Relaxed structures: C10H4N2S2

In C10H4N2S2, every N atom was replaced by P, As, Sb or Bi. Each began in the structure of C10H4N2S2, and the atoms and the lattice relaxed within its symmetry.

C10H4N2S2 (P21/c), relaxed in r2SCAN+D4:
{"group": "P2_1/c", "cell": {"a": 3.835, "b": 9.754, "c": 11.841, "beta": 92.61}, "sites": [["C", "4e", 0.222, 0.0919, 0.7975], ["C", "4e", 0.3596, 0.6775, 0.998], ["C", "4e", 0.3986, 0.147, 0.894], ["C", "4e", 0.4718, 0.2105, 0.4021], ["C", "4e", 0.4853, 0.5722, 0.5106], ["H", "4e", 0.2669, 0.5792, 0.9681], ["H", "4e", 0.3991, 0.1375, 0.3368], ["N", "4e", 0.0743, 0.0512, 0.7168], ["S", "4e", 0.2908, 0.683, 0.413]]}

C10H4P2S2 (P21/c), relaxed in rVV10:
{"group": "P2_1/c", "cell": {"a": 4.548, "b": 9.698, "c": 11.944, "beta": 97.11}, "sites": [["C", "4e", 0.2348, 0.1044, 0.178], ["C", "4e", 0.3683, 0.675, 0.9997], ["C", "4e", 0.3993, 0.1528, 0.0941], ["C", "4e", 0.473, 0.2038, 0.5873], ["C", "4e", 0.4884, 0.5729, 0.4906], ["H", "4e", 0.2829, 0.576, 0.023], ["H", "4e", 0.4106, 0.1283, 0.6474], ["P", "4e", 0.0498, 0.062, 0.2747], ["S", "4e", 0.301, 0.6798, 0.5765]]}

C10H4P2S2 (P21/c), relaxed in r2SCAN+D4:
{"group": "P2_1/c", "cell": {"a": 4.833, "b": 9.611, "c": 11.587, "beta": 98.26}, "sites": [["C", "4e", 0.2359, 0.1086, 0.1753], ["C", "4e", 0.359, 0.6762, 0.9953], ["C", "4e", 0.403, 0.1545, 0.094], ["C", "4e", 0.4804, 0.2026, 0.5892], ["C", "4e", 0.4865, 0.5731, 0.4898], ["H", "4e", 0.2724, 0.5779, 0.0172], ["H", "4e", 0.4196, 0.1258, 0.6488], ["P", "4e", 0.0473, 0.0697, 0.268], ["S", "4e", 0.2959, 0.6775, 0.5713]]}

C10H4As2S2 (P21/c), relaxed in rVV10:
{"group": "P2_1/c", "cell": {"a": 3.925, "b": 9.57, "c": 14.194, "beta": 90.68}, "sites": [["As", "4e", 0.0753, 0.0628, 0.2704], ["C", "4e", 0.2556, 0.1066, 0.1671], ["C", "4e", 0.3486, 0.6711, 0.0092], ["C", "4e", 0.4129, 0.1551, 0.0854], ["C", "4e", 0.4828, 0.5737, 0.4929], ["C", "4e", 0.4945, 0.1995, 0.574], ["H", "4e", 0.257, 0.571, 0.0343], ["H", "4e", 0.4385, 0.1228, 0.6281], ["S", "4e", 0.2937, 0.6811, 0.5776]]}

C10H4As2S2 (P21/c), relaxed in r2SCAN+D4:
{"group": "P2_1/c", "cell": {"a": 3.975, "b": 9.609, "c": 14.224, "beta": 90.73}, "sites": [["As", "4e", 0.0821, 0.0642, 0.2676], ["C", "4e", 0.2585, 0.1059, 0.1659], ["C", "4e", 0.3551, 0.6745, 0.0093], ["C", "4e", 0.4128, 0.1535, 0.0846], ["C", "4e", 0.4837, 0.5732, 0.4929], ["C", "4e", 0.491, 0.2024, 0.5732], ["H", "4e", 0.2661, 0.5755, 0.0345], ["H", "4e", 0.4347, 0.1264, 0.6267], ["S", "4e", 0.3002, 0.6794, 0.5763]]}

C10H4Sb2S2 (P21/c), relaxed in rVV10:
{"group": "P2_1/c", "cell": {"a": 3.531, "b": 9.063, "c": 17.138, "beta": 98.44}, "sites": [["C", "4e", 0.2478, 0.6644, 0.9705], ["C", "4e", 0.3467, 0.6835, 0.0492], ["C", "4e", 0.437, 0.1246, 0.8522], ["C", "4e", 0.4515, 0.574, 0.5015], ["C", "4e", 0.4631, 0.6667, 0.5714], ["H", "4e", 0.1504, 0.5632, 0.9401], ["H", "4e", 0.3387, 0.5981, 0.0935], ["S", "4e", 0.2938, 0.6759, 0.4153], ["Sb", "4e", 0.3508, 0.0993, 0.7383]]}

C10H4Sb2S2 (P21/c), relaxed in r2SCAN+D4:
{"group": "P2_1/c", "cell": {"a": 3.503, "b": 9.095, "c": 17.212, "beta": 99.2}, "sites": [["C", "4e", 0.2511, 0.6676, 0.9707], ["C", "4e", 0.3512, 0.6864, 0.0488], ["C", "4e", 0.4326, 0.1237, 0.8532], ["C", "4e", 0.4522, 0.5735, 0.5015], ["C", "4e", 0.4663, 0.665, 0.5708], ["H", "4e", 0.1528, 0.5673, 0.9405], ["H", "4e", 0.344, 0.6019, 0.0926], ["S", "4e", 0.2949, 0.6748, 0.4166], ["Sb", "4e", 0.3388, 0.0984, 0.7412]]}

C10H4Bi2S2 (P21/c), relaxed in rVV10:
{"group": "P2_1/c", "cell": {"a": 3.577, "b": 8.956, "c": 16.321, "beta": 97.82}, "sites": [["Bi", "4e", 0.0144, 0.5665, 0.7411], ["C", "4e", 0.2636, 0.6561, 0.9781], ["C", "4e", 0.2834, 0.6934, 0.0597], ["C", "4e", 0.3985, 0.6553, 0.5776], ["C", "4e", 0.4539, 0.5769, 0.5047], ["C", "4e", 0.4573, 0.5988, 0.6612], ["H", "4e", 0.1971, 0.5483, 0.9496], ["H", "4e", 0.2288, 0.6164, 0.1084], ["S", "4e", 0.377, 0.6962, 0.4183]]}

C10H4Bi2S2 (P21/c), relaxed in r2SCAN+D4:
{"group": "P2_1/c", "cell": {"a": 3.527, "b": 8.984, "c": 16.33, "beta": 97.23}, "sites": [["Bi", "4e", 0.0044, 0.5675, 0.738], ["C", "4e", 0.2678, 0.6591, 0.9773], ["C", "4e", 0.2845, 0.695, 0.0585], ["C", "4e", 0.3966, 0.655, 0.5765], ["C", "4e", 0.4514, 0.5999, 0.6599], ["C", "4e", 0.4539, 0.5766, 0.5044], ["H", "4e", 0.2023, 0.5526, 0.9487], ["H", "4e", 0.2294, 0.6179, 0.1065], ["S", "4e", 0.3807, 0.6936, 0.419]]}
